Relaxed structures: Mg2SSe

One point defect at a time was put into Mg2SSe: S vacancy (site 1 of 2); Mg vacancy (next to 1 S and 3 Se). The perfect cell has 32 atoms. Its lattice was held, and the atoms relaxed.

Mg2SSe (R3m), relaxed in r2SCAN (VASP):
{"group": "R3m", "cell": {"a": 4.096, "c": 40.194}, "sites": [["Mg", "3a", 0, 0, 0.0035], ["Mg", "3a", 0, 0, 0.25], ["Mg", "3a", 0, 0, 0.4964], ["Mg", "3a", 0, 0, 0.7499], ["S", "3a", 0, 0, 0.4355], ["S", "3a", 0, 0, 0.689], ["Se", "3a", 0, 0, 0.186], ["Se", "3a", 0, 0, 0.9396]]}

A neutral S vacancy (site 1 of 2) in Mg2SSe (R3m), 32-atom cell, relaxed in r2SCAN (VASP):
{"group": "R3m", "cell": {"a": 8.192, "c": 40.194}, "sites": [["Mg", "3a", 0, 0, 0.2497], ["Mg", "3a", 0, 0, 0.5114], ["Mg", "3a", 0, 0, 0.75], ["Mg", "3a", 0, 0, 0.9955], ["Mg", "9b", 0.0001, 0.5, 0.9963], ["Mg", "9b", 0.0098, 0.5049, 0.2484], ["Mg", "9b", 0.1673, 0.3347, 0.0841], ["Mg", "9b", 0.1674, 0.3349, 0.8366], ["S", "3a", 0, 0, 0.3107], ["S", "9b", 0.0002, 0.5001, 0.5643], ["S", "9b", 0.0026, 0.5013, 0.3096], ["Se", "3a", 0, 0, 0.0603], ["Se", "3a", 0, 0, 0.8138], ["Se", "9b", 0.0003, 0.5001, 0.0602], ["Se", "9b", 0.1706, 0.3413, 0.1485]]}

A neutral S vacancy (site 1 of 2) in Mg2SSe (R3m), 32-atom cell, relaxed in PBE (VASP):
{"group": "R3m", "cell": {"a": 8.256, "c": 40.526}, "sites": [["Mg", "3a", 0, 0, 0.0046], ["Mg", "3a", 0, 0, 0.2501], ["Mg", "3a", 0, 0, 0.488], ["Mg", "3a", 0, 0, 0.7503], ["Mg", "9b", 0.0014, 0.5007, 0.2492], ["Mg", "9b", 0.0017, 0.5008, 0.4967], ["Mg", "9b", 0.1667, 0.3334, 0.3372], ["Mg", "9b", 0.171, 0.3419, 0.0849], ["S", "3a", 0, 0, 0.6894], ["S", "9b", 0.0001, 0.5001, 0.4357], ["S", "9b", 0.168, 0.336, 0.0238], ["Se", "3a", 0, 0, 0.1862], ["Se", "3a", 0, 0, 0.9397], ["Se", "9b", 0.0086, 0.5043, 0.1848], ["Se", "9b", 0.1669, 0.3338, 0.2732]]}

A neutral Mg vacancy (next to 1 S and 3 Se) in Mg2SSe (R3m), 32-atom cell, spin-polarized, relaxed in r2SCAN (VASP):
{"group": "R3m", "cell": {"a": 8.192, "c": 40.194}, "sites": [["Mg", "3a", 0, 0, 0.2511], ["Mg", "3a", 0, 0, 0.7504], ["Mg", "3a", 0, 0, 0.9935], ["Mg", "9b", 0.005, 0.5025, 0.7483], ["Mg", "9b", 0.0087, 0.5043, 0.507], ["Mg", "9b", 0.0142, 0.5071, 0.2497], ["Mg", "9b", 0.1673, 0.3346, 0.3298], ["S", "3a", 0, 0, 0.312], ["S", "3a", 0, 0, 0.5614], ["S", "9b", 0.0012, 0.5006, 0.5666], ["S", "9b", 0.0028, 0.5014, 0.3108], ["Se", "3a", 0, 0, 0.0572], ["Se", "3a", 0, 0, 0.8146], ["Se", "9b", 0.0366, 0.5183, 0.8123], ["Se", "9b", 0.1671, 0.3343, 0.3941]]}

A neutral Mg vacancy (next to 1 S and 3 Se) in Mg2SSe (R3m), 32-atom cell, spin-polarized, relaxed in PBE (VASP):
{"group": "R3m", "cell": {"a": 8.256, "c": 40.526}, "sites": [["Mg", "3a", 0, 0, 0.0064], ["Mg", "3a", 0, 0, 0.2497], ["Mg", "3a", 0, 0, 0.7491], ["Mg", "9b", 0.0011, 0.5006, 0.0037], ["Mg", "9b", 0.1691, 0.3383, 0.5849], ["Mg", "9b", 0.1706, 0.3413, 0.8264], ["Mg", "9b", 0.1731, 0.3462, 0.0835], ["S", "3a", 0, 0, 0.4379], ["S", "3a", 0, 0, 0.6882], ["S", "9b", 0.1673, 0.3345, 0.7668], ["S", "9b", 0.1679, 0.3359, 0.0225], ["Se", "3a", 0, 0, 0.1854], ["Se", "3a", 0, 0, 0.9427], ["Se", "9b", 0.0007, 0.5004, 0.9394], ["Se", "9b", 0.1841, 0.3683, 0.521]]}
